Relaxed structures: MgGa2SnAs4

In MgGa2SnAs4, a fraction x of the Ga atoms was replaced by Al. Every composition used one cell of 8 atoms with 2 of these sites, and the atoms and the lattice relaxed.

MgGa2SnAs4 (I-42m), relaxed in optB86b-vdW (VASP):
{"group": "I-42m", "cell": {"a": 5.875, "c": 11.854}, "sites": [["As", "8i", 0.246, 0.246, 0.8669], ["Ga", "4d", 0, 0.5, 0.25], ["Mg", "2a", 0, 0, 0], ["Sn", "2b", 0, 0, 0.5]]}

MgGa2SnAs4 (I-42m), relaxed in TM (VASP):
{"group": "I-42m", "cell": {"a": 5.82, "c": 11.684}, "sites": [["As", "8i", 0.247, 0.247, 0.8665], ["Ga", "4d", 0, 0.5, 0.25], ["Mg", "2a", 0, 0, 0], ["Sn", "2b", 0, 0, 0.5]]}

MgGa2SnAs4 (I-42m), relaxed in r2SCAN+D3(BJ) (VASP):
{"group": "I-42m", "cell": {"a": 5.813, "c": 11.714}, "sites": [["As", "8i", 0.2468, 0.2468, 0.8668], ["Ga", "4d", 0, 0.5, 0.25], ["Mg", "2a", 0, 0, 0], ["Sn", "2b", 0, 0, 0.5]]}

MgGa2SnAs4 (I-42m), relaxed in PBE0 (our DFT code):
{"group": "I-42m", "cell": {"a": 5.849, "c": 11.761}, "sites": [["As", "8i", 0.2481, 0.2481, 0.8671], ["Ga", "4d", 0, 0.5, 0.25], ["Mg", "2a", 0, 0, 0], ["Sn", "2b", 0, 0, 0.5]]}

MgAlGaSnAs4 (I-4), relaxed in PBEsol (our DFT code):
{"group": "I-4", "cell": {"a": 5.839, "c": 11.734}, "sites": [["Al", "2d", 0, 0.5, 0.75], ["As", "8g", 0.2473, 0.7524, 0.1337], ["Ga", "2c", 0, 0.5, 0.25], ["Mg", "2a", 0, 0, 0], ["Sn", "2b", 0, 0, 0.5]]}

MgAlGaSnAs4 (I-4), relaxed in optB86b-vdW (VASP):
{"group": "I-4", "cell": {"a": 5.876, "c": 11.828}, "sites": [["Al", "2d", 0, 0.5, 0.75], ["As", "8g", 0.2459, 0.2468, 0.8666], ["Ga", "2c", 0, 0.5, 0.25], ["Mg", "2a", 0, 0, 0], ["Sn", "2b", 0, 0, 0.5]]}

MgAlGaSnAs4 (I-4), relaxed in TM (VASP):
{"group": "I-4", "cell": {"a": 5.822, "c": 11.676}, "sites": [["Al", "2d", 0, 0.5, 0.75], ["As", "8g", 0.2472, 0.2476, 0.8662], ["Ga", "2c", 0, 0.5, 0.25], ["Mg", "2a", 0, 0, 0], ["Sn", "2b", 0, 0, 0.5]]}

MgAlGaSnAs4 (I-4), relaxed in r2SCAN+D3(BJ) (VASP):
{"group": "I-4", "cell": {"a": 5.817, "c": 11.69}, "sites": [["Al", "2d", 0, 0.5, 0.75], ["As", "8g", 0.2469, 0.2475, 0.8665], ["Ga", "2c", 0, 0.5, 0.25], ["Mg", "2a", 0, 0, 0], ["Sn", "2b", 0, 0, 0.5]]}

MgAlGaSnAs4 (I-4), relaxed in PBE0 (our DFT code):
{"group": "I-4", "cell": {"a": 5.851, "c": 11.737}, "sites": [["Al", "2d", 0, 0.5, 0.75], ["As", "8g", 0.2481, 0.2488, 0.8667], ["Ga", "2c", 0, 0.5, 0.25], ["Mg", "2a", 0, 0, 0], ["Sn", "2b", 0, 0, 0.5]]}

MgAl2SnAs4 (I-42m), relaxed in PBEsol (our DFT code):
{"group": "I-42m", "cell": {"a": 5.848, "c": 11.697}, "sites": [["Al", "4d", 0, 0.5, 0.25], ["As", "8i", 0.2479, 0.2479, 0.866], ["Mg", "2a", 0, 0, 0], ["Sn", "2b", 0, 0, 0.5]]}

MgAl2SnAs4 (I-42m), relaxed in r2SCAN (our DFT code):
{"group": "I-42m", "cell": {"a": 5.854, "c": 11.714}, "sites": [["Al", "4d", 0, 0.5, 0.25], ["As", "8i", 0.2481, 0.2481, 0.8661], ["Mg", "2a", 0, 0, 0], ["Sn", "2b", 0, 0, 0.5]]}

MgAl2SnAs4 (I-42m), relaxed in optB86b-vdW (VASP):
{"group": "I-42m", "cell": {"a": 5.88, "c": 11.791}, "sites": [["Al", "4d", 0, 0.5, 0.25], ["As", "8i", 0.2467, 0.2467, 0.8661], ["Mg", "2a", 0, 0, 0], ["Sn", "2b", 0, 0, 0.5]]}

MgAl2SnAs4 (I-42m), relaxed in TM (VASP):
{"group": "I-42m", "cell": {"a": 5.827, "c": 11.656}, "sites": [["Al", "4d", 0, 0.5, 0.25], ["As", "8i", 0.2478, 0.2478, 0.8658], ["Mg", "2a", 0, 0, 0], ["Sn", "2b", 0, 0, 0.5]]}

MgAl2SnAs4 (I-42m), relaxed in r2SCAN+D3(BJ) (VASP):
{"group": "I-42m", "cell": {"a": 5.823, "c": 11.656}, "sites": [["Al", "4d", 0, 0.5, 0.25], ["As", "8i", 0.2476, 0.2476, 0.866], ["Mg", "2a", 0, 0, 0], ["Sn", "2b", 0, 0, 0.5]]}

MgAl2SnAs4 (I-42m), relaxed in PBE0 (our DFT code):
{"group": "I-42m", "cell": {"a": 5.855, "c": 11.705}, "sites": [["Al", "4d", 0, 0.5, 0.25], ["As", "8i", 0.2489, 0.2489, 0.8663], ["Mg", "2a", 0, 0, 0], ["Sn", "2b", 0, 0, 0.5]]}
